Relaxed structures: HfTiIr4Zn2

In HfTiIr4Zn2, one Ti atom in 4 was replaced by V, Mn or Zr. All runs used one cell of 32 atoms, in which the atoms and the lattice relaxed.

HfTiIr4Zn2 (P4/mmm), relaxed in r2SCAN+rVV10:
{"group": "P4/mmm", "cell": {"a": 4.345, "c": 6.181}, "sites": [["Hf", "1a", 0, 0, 0], ["Ir", "4i", 0, 0.5, 0.2593], ["Ti", "1d", 0.5, 0.5, 0.5], ["Zn", "1b", 0, 0, 0.5], ["Zn", "1c", 0.5, 0.5, 0]]}

V substituting for Ti in HfTiIr4Zn2 (P4/mmm), 1 in 4, relaxed in r2SCAN:
{"group": "I4/mmm", "cell": {"a": 8.626, "c": 12.629}, "sites": [["Hf", "8f", 0.25, 0.25, 0.25], ["Ir", "16n", 0, 0.2467, 0.3817], ["Ir", "16n", 0, 0.2506, 0.1199], ["Ti", "2a", 0, 0, 0], ["Ti", "4c", 0, 0.5, 0], ["V", "2b", 0, 0, 0.5], ["Zn", "4d", 0, 0.5, 0.25], ["Zn", "4e", 0, 0, 0.2488], ["Zn", "8h", 0.2491, 0.2491, 0]]}

V substituting for Ti in HfTiIr4Zn2 (P4/mmm), 1 in 4, relaxed in PBEsol:
{"group": "I4/mmm", "cell": {"a": 8.565, "c": 12.648}, "sites": [["Hf", "8f", 0.25, 0.25, 0.25], ["Ir", "16n", 0, 0.2467, 0.3819], ["Ir", "16n", 0, 0.2507, 0.1197], ["Ti", "2a", 0, 0, 0], ["Ti", "4c", 0, 0.5, 0], ["V", "2b", 0, 0, 0.5], ["Zn", "4d", 0, 0.5, 0.25], ["Zn", "4e", 0, 0, 0.2487], ["Zn", "8h", 0.249, 0.249, 0]]}

V substituting for Ti in HfTiIr4Zn2 (P4/mmm), 1 in 4, relaxed in r2SCAN+rVV10:
{"group": "I4/mmm", "cell": {"a": 8.602, "c": 12.578}, "sites": [["Hf", "8f", 0.25, 0.25, 0.25], ["Ir", "16n", 0, 0.2467, 0.3816], ["Ir", "16n", 0, 0.2506, 0.12], ["Ti", "2a", 0, 0, 0], ["Ti", "4c", 0, 0.5, 0], ["V", "2b", 0, 0, 0.5], ["Zn", "4d", 0, 0.5, 0.25], ["Zn", "4e", 0, 0, 0.2489], ["Zn", "8h", 0.2491, 0.2491, 0]]}

Mn substituting for Ti in HfTiIr4Zn2 (P4/mmm), 1 in 4, spin-polarized, relaxed in r2SCAN:
{"group": "I4/mmm", "cell": {"a": 8.709, "c": 12.387}, "sites": [["Hf", "8f", 0.25, 0.25, 0.25], ["Ir", "16n", 0, 0.2493, 0.1201], ["Ir", "16n", 0, 0.2499, 0.3802], ["Mn", "2b", 0, 0, 0.5], ["Ti", "2a", 0, 0, 0], ["Ti", "4c", 0, 0.5, 0], ["Zn", "4d", 0, 0.5, 0.25], ["Zn", "4e", 0, 0, 0.2511], ["Zn", "8h", 0.2495, 0.2495, 0.5]]}

Mn substituting for Ti in HfTiIr4Zn2 (P4/mmm), 1 in 4, spin-polarized, relaxed in PBEsol:
{"group": "I4/mmm", "cell": {"a": 8.659, "c": 12.343}, "sites": [["Hf", "8f", 0.25, 0.25, 0.25], ["Ir", "16n", 0, 0.2485, 0.381], ["Ir", "16n", 0, 0.2496, 0.1201], ["Mn", "2b", 0, 0, 0.5], ["Ti", "2a", 0, 0, 0], ["Ti", "4c", 0, 0.5, 0], ["Zn", "4d", 0, 0.5, 0.25], ["Zn", "4e", 0, 0, 0.2507], ["Zn", "8h", 0.2499, 0.2499, 0.5]]}

Mn substituting for Ti in HfTiIr4Zn2 (P4/mmm), 1 in 4, spin-polarized, relaxed in r2SCAN+rVV10:
{"group": "I4/mmm", "cell": {"a": 8.679, "c": 12.347}, "sites": [["Hf", "8f", 0.25, 0.25, 0.25], ["Ir", "16n", 0, 0.2494, 0.1202], ["Ir", "16n", 0, 0.2497, 0.3803], ["Mn", "2b", 0, 0, 0.5], ["Ti", "2a", 0, 0, 0], ["Ti", "4c", 0, 0.5, 0], ["Zn", "4d", 0, 0.5, 0.25], ["Zn", "4e", 0, 0, 0.2511], ["Zn", "8h", 0.2495, 0.2495, 0.5]]}

Zr substituting for Ti in HfTiIr4Zn2 (P4/mmm), 1 in 4, relaxed in r2SCAN:
{"group": "I4/mmm", "cell": {"a": 8.769, "c": 12.426}, "sites": [["Hf", "8f", 0.25, 0.25, 0.25], ["Ir", "16n", 0, 0.2497, 0.1204], ["Ir", "16n", 0, 0.2563, 0.3773], ["Ti", "2a", 0, 0, 0], ["Ti", "4c", 0, 0.5, 0], ["Zn", "4d", 0, 0.5, 0.25], ["Zn", "4e", 0, 0, 0.2498], ["Zn", "8h", 0.2499, 0.2499, 0], ["Zr", "2b", 0, 0, 0.5]]}

Zr substituting for Ti in HfTiIr4Zn2 (P4/mmm), 1 in 4, relaxed in PBEsol:
{"group": "I4/mmm", "cell": {"a": 8.727, "c": 12.373}, "sites": [["Hf", "8f", 0.25, 0.25, 0.25], ["Ir", "16n", 0, 0.2496, 0.1203], ["Ir", "16n", 0, 0.2563, 0.3774], ["Ti", "2a", 0, 0, 0], ["Ti", "4c", 0, 0.5, 0], ["Zn", "4d", 0, 0.5, 0.25], ["Zn", "4e", 0, 0, 0.2501], ["Zn", "8h", 0.2499, 0.2499, 0.5], ["Zr", "2b", 0, 0, 0.5]]}

Zr substituting for Ti in HfTiIr4Zn2 (P4/mmm), 1 in 4, relaxed in r2SCAN+rVV10:
{"group": "I4/mmm", "cell": {"a": 8.74, "c": 12.385}, "sites": [["Hf", "8f", 0.25, 0.25, 0.25], ["Ir", "16n", 0, 0.2497, 0.1205], ["Ir", "16n", 0, 0.2563, 0.3772], ["Ti", "2a", 0, 0, 0], ["Ti", "4c", 0, 0.5, 0], ["Zn", "4d", 0, 0.5, 0.25], ["Zn", "4e", 0, 0, 0.2499], ["Zn", "8h", 0.2499, 0.2499, 0], ["Zr", "2b", 0, 0, 0.5]]}
